Relaxed structures: Nb4N3

Biaxial strain was applied to Nb4N3 in the (001) plane. Positive strain is tensile. The atoms and the rest of the lattice relaxed, so that the only stress is the imposed one.

Nb4N3 (I4/mmm), relaxed in LDA (GPAW):
{"group": "I4/mmm", "cell": {"a": 4.321, "c": 8.51}, "sites": [["N", "2a", 0, 0, 0], ["N", "4d", 0, 0.5, 0.25], ["Nb", "4c", 0, 0.5, 0], ["Nb", "4e", 0, 0, 0.2521]]}

Nb4N3 (I4/mmm), -0.8% biaxial strain in the (001) plane, relaxed in LDA (GPAW):
{"group": "I4/mmm", "cell": {"a": 4.286, "c": 8.54}, "sites": [["N", "2a", 0, 0, 0], ["N", "4d", 0, 0.5, 0.25], ["Nb", "4c", 0, 0.5, 0], ["Nb", "4e", 0, 0, 0.2516]]}

Nb4N3 (I4/mmm), -1.6% biaxial strain in the (001) plane, relaxed in LDA (GPAW):
{"group": "I4/mmm", "cell": {"a": 4.252, "c": 8.57}, "sites": [["N", "2a", 0, 0, 0], ["N", "4d", 0, 0.5, 0.25], ["Nb", "4c", 0, 0.5, 0], ["Nb", "4e", 0, 0, 0.2511]]}

Nb4N3 (I4/mmm), -2.4% biaxial strain in the (001) plane, relaxed in LDA (GPAW):
{"group": "I4/mmm", "cell": {"a": 4.217, "c": 8.603}, "sites": [["N", "2a", 0, 0, 0], ["N", "4d", 0, 0.5, 0.25], ["Nb", "4c", 0, 0.5, 0], ["Nb", "4e", 0, 0, 0.2504]]}

Nb4N3 (I4/mmm), -2.4% biaxial strain in the (001) plane, other dimensions held, relaxed in LDA (GPAW):
{"group": "I4/mmm", "cell": {"a": 4.217, "c": 8.511}, "sites": [["N", "2a", 0, 0, 0], ["N", "4d", 0, 0.5, 0.25], ["Nb", "4c", 0, 0.5, 0], ["Nb", "4e", 0, 0, 0.2518]]}
